Computed properties of AgGaOSe (R3m)

This crystal was built from AgGaOS (R3m; itself made from MgO by substitution) by replacing S by Se.

How was it computed?
Our DFT code relaxed the cell in LDA, with our DFT code's soft PAW datasets, plane waves to 420 eV, Gaussian smearing of 0.1 eV. A copy was also relaxed with the machine-learned potential MACE-MPA-0.

Computing times, on virtual CPUs of a shared Intel Xeon (Granite Rapids) server
Method | k-points | One run
LDA (our DFT code) | 13×13×13 | 2.1 min on 1 CPU
revTPSS (VASP) | 13×13×13 | not given
MACE-MPA-0 | n/a | under 1 s on 1 CPU
One run is the wall time to compute the 4-atom cell from scratch, at fixed geometry with those k-points, plus any analysis of its bands, orbitals and charges, which differs between methods.

A machine-learned potential finds that this structure, once disturbed, distorts and gains at least 218 meV per atom. The density of states is a broadened average over interpolated bands, and can be 20% or more from the value at the Fermi level itself. In a related crystal, the mean Fermi velocity still moved on a denser k-mesh. The Fermi velocity is from interpolated bands, which at times puts it 10 to 20% too low.

Where are the atoms?
{"space_group": "R3m (No. 160, hexagonal axes)", "abc_angstrom": [3.286, 3.286, 18.942], "angles": [90, 90, 120], "sites": [["O", "3a", 0, 0, 0.2721], ["Se", "3a", 0, 0, 0.7403], ["Ga", "3a", 0, 0, 0.9813], ["Ag", "3a", 0, 0, 0.5062]]}

What does the calculation predict?
Property | Method and value
Formation energy (eV/atom) | LDA gives −0.568, MACE-MPA-0 gives −0.547
Volume per atom (Å³) | LDA gives 14.76, MACE-MPA-0 gives 15.85
Density of states at E_F (states/eV per atom) | LDA gives 0.24
Mean Fermi velocity (10⁵ m/s) | LDA gives 4.6

It has no band gap in LDA.

What is known of its stability?
At 0 K, MACE-MPA-0 finds it unstable, with imaginary vibration at the zone centre (down to 124i cm⁻¹).